Relaxed structures: LiTiIrSn

In LiTiIrSn, a fraction x of the Sn atoms was replaced by Si. Every composition used one cell of 12 atoms with 3 of these sites, and the atoms and the lattice relaxed.

LiTiIrSn (F-43m), relaxed in r2SCAN+D3(BJ)-ATM (our DFT code):
{"group": "F-43m", "cell": {"a": 6.254}, "sites": [["Ir", "4a", 0, 0, 0], ["Li", "4b", 0, 0, 0.5], ["Sn", "4d", 0.25, 0.25, 0.75], ["Ti", "4c", 0.25, 0.25, 0.25]]}

Li3Ti3Ir3Sn2Si (Imm2), relaxed in PBEsol (our DFT code):
{"group": "Imm2", "cell": {"a": 4.326, "b": 13.025, "c": 6.167}, "sites": [["Ir", "2a", 0, 0, 0.5211], ["Ir", "4d", 0, 0.3426, 0.4867], ["Li", "2a", 0, 0, 0.9835], ["Li", "4d", 0, 0.3398, 0.0103], ["Si", "2b", 0, 0.5, 0.2496], ["Sn", "4d", 0, 0.1663, 0.251], ["Ti", "2b", 0, 0.5, 0.7491], ["Ti", "4d", 0, 0.1647, 0.7504]]}

Li3Ti3Ir3Sn2Si (Imm2), relaxed in AM05 (VASP):
{"group": "Imm2", "cell": {"a": 4.324, "b": 13.017, "c": 6.162}, "sites": [["Ir", "2a", 0, 0, 0.5207], ["Ir", "4d", 0, 0.3424, 0.4871], ["Li", "2a", 0, 0, 0.9835], ["Li", "4d", 0, 0.3398, 0.0102], ["Si", "2b", 0, 0.5, 0.2497], ["Sn", "4d", 0, 0.1664, 0.2508], ["Ti", "2b", 0, 0.5, 0.7492], ["Ti", "4d", 0, 0.1647, 0.7504]]}

Li3Ti3Ir3Sn2Si (Imm2), relaxed in mBEEF (VASP):
{"group": "Imm2", "cell": {"a": 4.314, "b": 12.979, "c": 6.147}, "sites": [["Ir", "2a", 0, 0, 0.5209], ["Ir", "4d", 0, 0.3425, 0.4865], ["Li", "2a", 0, 0, 0.9812], ["Li", "4d", 0, 0.3411, 0.0116], ["Si", "2b", 0, 0.5, 0.2497], ["Sn", "4d", 0, 0.1663, 0.2503], ["Ti", "2b", 0, 0.5, 0.7494], ["Ti", "4d", 0, 0.165, 0.751]]}

Li3Ti3Ir3Sn2Si (Imm2), relaxed in r2SCAN+D3(BJ)-ATM (our DFT code):
{"group": "Imm2", "cell": {"a": 4.334, "b": 13.051, "c": 6.177}, "sites": [["Ir", "2a", 0, 0, 0.5207], ["Ir", "4d", 0, 0.3426, 0.4868], ["Li", "2a", 0, 0, 0.9832], ["Li", "4d", 0, 0.3401, 0.0105], ["Si", "2b", 0, 0.5, 0.2502], ["Sn", "4d", 0, 0.1664, 0.2508], ["Ti", "2b", 0, 0.5, 0.7489], ["Ti", "4d", 0, 0.1645, 0.7504]]}

Li3Ti3Ir3Sn2Si (Imm2), relaxed in LDA (SIESTA):
{"group": "Imm2", "cell": {"a": 4.293, "b": 12.936, "c": 6.127}, "sites": [["Ir", "2a", 0, 0, 0.4776], ["Ir", "4d", 0, 0.3432, 0.5141], ["Li", "2a", 0, 0, 0.0169], ["Li", "4d", 0, 0.3398, 0.9895], ["Si", "2b", 0, 0.5, 0.7512], ["Sn", "4d", 0, 0.1663, 0.7486], ["Ti", "2b", 0, 0.5, 0.2509], ["Ti", "4d", 0, 0.1648, 0.2495]]}

Li3Ti3Ir3SnSi2 (Imm2), relaxed in PBEsol (our DFT code):
{"group": "Imm2", "cell": {"a": 4.255, "b": 12.785, "c": 6.064}, "sites": [["Ir", "2a", 0, 0, 0.5229], ["Ir", "4d", 0, 0.326, 0.4899], ["Li", "2a", 0, 0, 0.9834], ["Li", "4d", 0, 0.3298, 0.0079], ["Si", "4d", 0, 0.1676, 0.7499], ["Sn", "2b", 0, 0.5, 0.7493], ["Ti", "2b", 0, 0.5, 0.2528], ["Ti", "4d", 0, 0.1675, 0.2481]]}

Li3Ti3Ir3SnSi2 (Imm2), relaxed in AM05 (VASP):
{"group": "Imm2", "cell": {"a": 4.253, "b": 12.777, "c": 6.059}, "sites": [["Ir", "2b", 0, 0.5, 0.4776], ["Ir", "4d", 0, 0.1739, 0.5098], ["Li", "2b", 0, 0.5, 0.0166], ["Li", "4d", 0, 0.1702, 0.9922], ["Si", "4d", 0, 0.3325, 0.2501], ["Sn", "2a", 0, 0, 0.2506], ["Ti", "2a", 0, 0, 0.7473], ["Ti", "4d", 0, 0.3324, 0.7519]]}

Li3Ti3Ir3SnSi2 (Imm2), relaxed in r2SCAN+D3(BJ)-ATM (our DFT code):
{"group": "Imm2", "cell": {"a": 4.262, "b": 12.806, "c": 6.072}, "sites": [["Ir", "2b", 0, 0.5, 0.4774], ["Ir", "4d", 0, 0.1739, 0.5098], ["Li", "2b", 0, 0.5, 0.0169], ["Li", "4d", 0, 0.1703, 0.992], ["Si", "4d", 0, 0.3325, 0.2503], ["Sn", "2a", 0, 0, 0.2505], ["Ti", "2a", 0, 0, 0.7472], ["Ti", "4d", 0, 0.3323, 0.7518]]}

LiTiIrSi (F-43m), relaxed in AM05 (VASP):
{"group": "F-43m", "cell": {"a": 5.924}, "sites": [["Ir", "4a", 0, 0, 0], ["Li", "4b", 0, 0, 0.5], ["Si", "4d", 0.25, 0.25, 0.75], ["Ti", "4c", 0.25, 0.25, 0.25]]}

LiTiIrSi (started in F-43m), relaxed in mBEEF (VASP):
{"group": "Imm2", "cell": {"a": 4.179, "b": 4.181, "c": 5.911}, "sites": [["Ir", "2a", 0, 0, 0.5001], ["Li", "2a", 0, 0, 0], ["Si", "2b", 0, 0.5, 0.2503], ["Ti", "2b", 0, 0.5, 0.7496]]}

LiTiIrSi (F-43m), relaxed in r2SCAN+D3(BJ)-ATM (our DFT code):
{"group": "F-43m", "cell": {"a": 5.936}, "sites": [["Ir", "4a", 0, 0, 0], ["Li", "4b", 0, 0, 0.5], ["Si", "4d", 0.25, 0.25, 0.75], ["Ti", "4c", 0.25, 0.25, 0.25]]}
